Relaxed structures: Tl3NbS2Se2

In Tl3NbS2Se2, a fraction x of the Nb atoms was replaced by Ta. Every composition used one cell of 16 atoms with 2 of these sites, and the atoms and the lattice relaxed.

Tl3TaS2Se2 (Fmm2), relaxed in PBE (VASP):
{"group": "Fmm2", "cell": {"a": 10.848, "b": 11.629, "c": 7.996}, "sites": [["S", "8d", 0.1687, 0, 0.8422], ["Se", "8c", 0, 0.1739, 0.1806], ["Ta", "4a", 0, 0, 0.0112], ["Tl", "4a", 0, 0, 0.5231], ["Tl", "8b", 0.25, 0.25, 0.4601]]}
